Relaxed structures: Sc4Pt2CuZn

The outermost plane of Cu on both faces of a (11-20) film of Sc4Pt2CuZn was replaced by Fe, Ni or Au. The film has 32 atoms in its cell. They relaxed, at the in-plane lattice that an earlier step gave it.

A (11-20) film of Sc4Pt2CuZn, about 9 Å thick ({110} on the underlying cubic axes), relaxed in PBEsol:
32
Lattice="7.9699 0 0 -2.6562 7.5135 0 0 0 19.9019" pbc="T T F"
Sc 6.701 0.966 6.429
Sc 4.008 2.877 6.384
Sc 1.306 4.637 6.384
Sc -1.387 6.548 6.429
Zn 3.985 0 6.511
Cu -1.328 3.757 6.739
Pt 1.358 1.872 6.821
Pt 3.955 5.642 6.821
Cu 0 0 8.579
Pt 5.274 1.899 8.604
Zn 2.657 3.757 8.606
Pt 0.04 5.615 8.604
Sc 2.646 0.904 8.861
Sc -0.032 2.802 8.859
Sc 5.346 4.711 8.859
Sc 2.668 6.609 8.861
Sc 6.674 0.954 11.043
Sc 3.996 2.853 11.041
Sc 1.318 4.661 11.041
Sc -1.36 6.559 11.043
Zn 3.985 0 11.296
Pt 1.368 1.858 11.298
Cu -1.328 3.757 11.323
Pt 3.946 5.655 11.298
Pt 5.284 1.885 13.081
Pt 0.03 5.629 13.081
Cu 0 0 13.163
Zn 2.657 3.757 13.391
Sc 2.634 0.88 13.518
Sc -0.059 2.791 13.473
Sc 5.373 4.722 13.473
Sc 2.68 6.633 13.518

A (11-20) film of Sc4Pt2CuZn, about 9 Å thick ({110} on the underlying cubic axes), relaxed in r2SCAN:
32
Lattice="7.9699 0 0 -2.6562 7.5135 0 0 0 19.9019" pbc="T T F"
Sc 4.014 2.88 6.327
Sc 1.3 4.634 6.327
Zn 3.985 0 6.449
Sc 6.701 0.973 6.366
Sc -1.388 6.54 6.366
Cu -1.328 3.757 6.682
Pt 1.365 1.866 6.775
Pt 3.949 5.648 6.775
Cu 0 0 8.543
Pt 5.277 1.899 8.59
Zn 2.657 3.757 8.578
Pt 0.036 5.615 8.59
Sc 2.648 0.9 8.845
Sc -0.033 2.8 8.838
Sc 5.346 4.713 8.838
Sc 2.666 6.613 8.845
Sc 6.674 0.956 11.064
Sc 3.994 2.856 11.057
Sc 1.32 4.657 11.057
Sc -1.361 6.557 11.064
Zn 3.985 0 11.324
Pt 1.364 1.858 11.312
Pt 3.949 5.656 11.312
Cu -1.328 3.757 11.359
Pt 5.277 1.891 13.127
Pt 0.037 5.623 13.127
Cu 0 0 13.22
Sc -0.06 2.784 13.536
Zn 2.657 3.757 13.453
Sc 5.373 4.73 13.536
Sc 2.628 0.877 13.575
Sc 2.686 6.637 13.575

A (11-20) film of Sc4Pt2CuZn, about 9 Å thick ({110} on the underlying cubic axes), with Fe for the outermost Cu, relaxed in PBEsol:
32
Lattice="7.9699 0 0 -2.6562 7.5135 0 0 0 20.1339" pbc="T T F"
Sc 4.148 2.991 6.538
Sc 1.166 4.523 6.538
Sc 6.753 1.132 6.56
Sc -1.44 6.382 6.56
Zn 3.985 0 6.669
Pt 1.428 1.815 6.917
Pt 3.886 5.699 6.917
Fe -1.328 3.757 7.029
Cu 0 0 8.693
Zn 2.657 3.757 8.747
Pt 5.246 1.873 8.803
Pt 0.067 5.64 8.803
Sc 2.631 0.901 8.982
Sc -0.07 2.816 8.956
Sc 5.383 4.697 8.956
Sc 2.683 6.612 8.982
Sc 6.711 0.94 11.178
Sc 4.011 2.856 11.152
Sc 1.303 4.658 11.152
Sc -1.398 6.573 11.178
Pt 1.395 1.884 11.331
Pt 3.918 5.63 11.331
Zn 3.985 0 11.387
Cu -1.328 3.757 11.441
Fe 0 0 13.105
Pt 5.214 1.942 13.216
Pt 0.1 5.571 13.216
Zn 2.657 3.757 13.465
Sc 2.494 0.766 13.595
Sc -0.111 2.625 13.574
Sc 5.425 4.888 13.574
Sc 2.82 6.747 13.595

A (11-20) film of Sc4Pt2CuZn, about 9 Å thick ({110} on the underlying cubic axes), with Fe for the outermost Cu, relaxed in r2SCAN:
32
Lattice="7.9699 0 0 -2.6562 7.5135 0 0 0 20.1339" pbc="T T F"
Sc 6.747 1.131 6.501
Sc 4.149 2.985 6.485
Sc 1.165 4.528 6.485
Sc -1.433 6.383 6.501
Zn 3.985 0 6.602
Pt 1.428 1.812 6.868
Fe -1.328 3.757 6.943
Pt 3.886 5.702 6.868
Cu 0 0 8.679
Zn 2.657 3.757 8.737
Pt 5.256 1.879 8.807
Pt 0.058 5.634 8.807
Sc -0.066 2.814 8.933
Sc 5.379 4.699 8.933
Sc 2.635 0.9 8.959
Sc 2.678 6.614 8.959
Sc 6.707 0.943 11.2
Sc 4.006 2.857 11.175
Sc 1.307 4.656 11.175
Sc -1.394 6.571 11.2
Pt 1.386 1.877 11.327
Pt 3.928 5.636 11.327
Zn 3.985 0 11.397
Cu -1.328 3.757 11.455
Fe 0 0 13.19
Pt 5.214 1.945 13.266
Pt 0.1 5.568 13.266
Zn 2.657 3.757 13.532
Sc 2.493 0.771 13.649
Sc -0.105 2.626 13.633
Sc 5.419 4.888 13.633
Sc 2.82 6.742 13.649

A (11-20) film of Sc4Pt2CuZn, about 9 Å thick ({110} on the underlying cubic axes), with Ni for the outermost Cu, relaxed in PBEsol:
32
Lattice="7.9699 0 0 -2.6562 7.5135 0 0 0 20.1339" pbc="T T F"
Sc 4.074 2.928 6.519
Sc 1.239 4.585 6.519
Zn 3.985 0 6.619
Sc 6.724 1.044 6.555
Sc -1.41 6.469 6.555
Pt 1.392 1.846 6.931
Pt 3.921 5.667 6.931
Ni -1.328 3.757 6.995
Cu 0 0 8.687
Zn 2.657 3.757 8.731
Pt 5.266 1.888 8.762
Pt 0.048 5.625 8.762
Sc 2.646 0.901 8.975
Sc -0.042 2.807 8.964
Sc 5.355 4.707 8.964
Sc 2.668 6.613 8.975
Sc 6.683 0.95 11.17
Sc 3.996 2.856 11.159
Sc 1.318 4.658 11.159
Sc -1.37 6.563 11.17
Zn 3.985 0 11.403
Pt 1.376 1.868 11.372
Cu -1.328 3.757 11.447
Pt 3.938 5.645 11.372
Ni 0 0 13.139
Pt 5.249 1.91 13.202
Pt 0.064 5.603 13.202
Zn 2.657 3.757 13.515
Sc 2.567 0.829 13.615
Sc -0.082 2.713 13.579
Sc 5.396 4.801 13.579
Sc 2.746 6.685 13.615

A (11-20) film of Sc4Pt2CuZn, about 9 Å thick ({110} on the underlying cubic axes), with Ni for the outermost Cu, relaxed in r2SCAN:
32
Lattice="7.9699 0 0 -2.6562 7.5135 0 0 0 20.1339" pbc="T T F"
Zn 3.985 0 6.542
Sc 6.727 1.058 6.493
Sc 4.085 2.936 6.459
Sc 1.228 4.578 6.459
Sc -1.413 6.456 6.493
Pt 1.407 1.835 6.883
Ni -1.328 3.757 6.931
Pt 3.907 5.679 6.883
Cu 0 0 8.657
Pt 5.269 1.892 8.75
Zn 2.657 3.757 8.706
Pt 0.045 5.622 8.75
Sc -0.041 2.804 8.941
Sc 5.355 4.71 8.941
Sc 2.648 0.897 8.957
Sc 2.666 6.617 8.957
Sc 6.683 0.953 11.193
Sc 3.994 2.86 11.177
Sc 1.32 4.654 11.177
Sc -1.369 6.561 11.193
Zn 3.985 0 11.428
Pt 1.373 1.865 11.384
Pt 3.941 5.648 11.384
Cu -1.328 3.757 11.476
Ni 0 0 13.203
Pt 5.235 1.922 13.251
Pt 0.079 5.591 13.251
Sc -0.085 2.699 13.641
Zn 2.657 3.757 13.592
Sc 5.399 4.814 13.641
Sc 2.556 0.821 13.675
Sc 2.757 6.693 13.675

A (11-20) film of Sc4Pt2CuZn, about 9 Å thick ({110} on the underlying cubic axes), with Au for the outermost Cu, relaxed in PBEsol:
32
Lattice="7.9699 0 0 -2.6562 7.5135 0 0 0 20.1339" pbc="T T F"
Sc 6.681 0.934 6.521
Sc 3.983 2.844 6.488
Sc 1.331 4.67 6.488
Sc -1.367 6.58 6.521
Zn 3.985 0 6.648
Au -1.328 3.757 6.682
Pt 1.361 1.871 6.937
Pt 3.953 5.643 6.937
Cu 0 0 8.677
Zn 2.657 3.757 8.718
Pt 5.251 1.85 8.754
Pt 0.063 5.663 8.754
Sc 2.634 0.911 8.984
Sc -0.035 2.801 8.97
Sc 5.349 4.713 8.97
Sc 2.68 6.603 8.984
Sc 4.008 2.846 11.149
Sc 1.306 4.667 11.149
Sc 6.677 0.956 11.164
Sc -1.363 6.558 11.164
Zn 3.985 0 11.415
Pt 1.391 1.907 11.38
Pt 3.923 5.607 11.38
Cu -1.328 3.757 11.457
Pt 5.281 1.886 13.197
Pt 0.033 5.628 13.197
Au 0 0 13.452
Zn 2.657 3.757 13.486
Sc 2.659 0.913 13.646
Sc -0.039 2.823 13.613
Sc 5.353 4.69 13.613
Sc 2.654 6.601 13.646

A (11-20) film of Sc4Pt2CuZn, about 9 Å thick ({110} on the underlying cubic axes), with Au for the outermost Cu, relaxed in r2SCAN:
32
Lattice="7.9699 0 0 -2.6562 7.5135 0 0 0 20.1339" pbc="T T F"
Sc 3.983 2.846 6.432
Sc 1.33 4.668 6.432
Sc 6.682 0.936 6.46
Sc -1.368 6.577 6.46
Zn 3.985 0 6.595
Au -1.328 3.757 6.618
Pt 1.368 1.864 6.89
Pt 3.945 5.649 6.89
Cu 0 0 8.641
Pt 5.256 1.852 8.742
Zn 2.657 3.757 8.691
Pt 0.058 5.662 8.742
Sc -0.038 2.8 8.949
Sc 5.351 4.714 8.949
Sc 2.634 0.908 8.97
Sc 2.68 6.605 8.97
Sc 6.679 0.957 11.185
Sc 4.008 2.849 11.164
Sc 1.306 4.665 11.164
Sc -1.366 6.556 11.185
Zn 3.985 0 11.443
Pt 1.386 1.905 11.392
Pt 3.928 5.609 11.392
Cu -1.328 3.757 11.493
Pt 5.273 1.892 13.244
Pt 0.04 5.621 13.244
Au 0 0 13.515
Zn 2.657 3.757 13.539
Sc 2.659 0.911 13.702
Sc -0.04 2.821 13.674
Sc 5.354 4.693 13.674
Sc 2.655 6.603 13.702
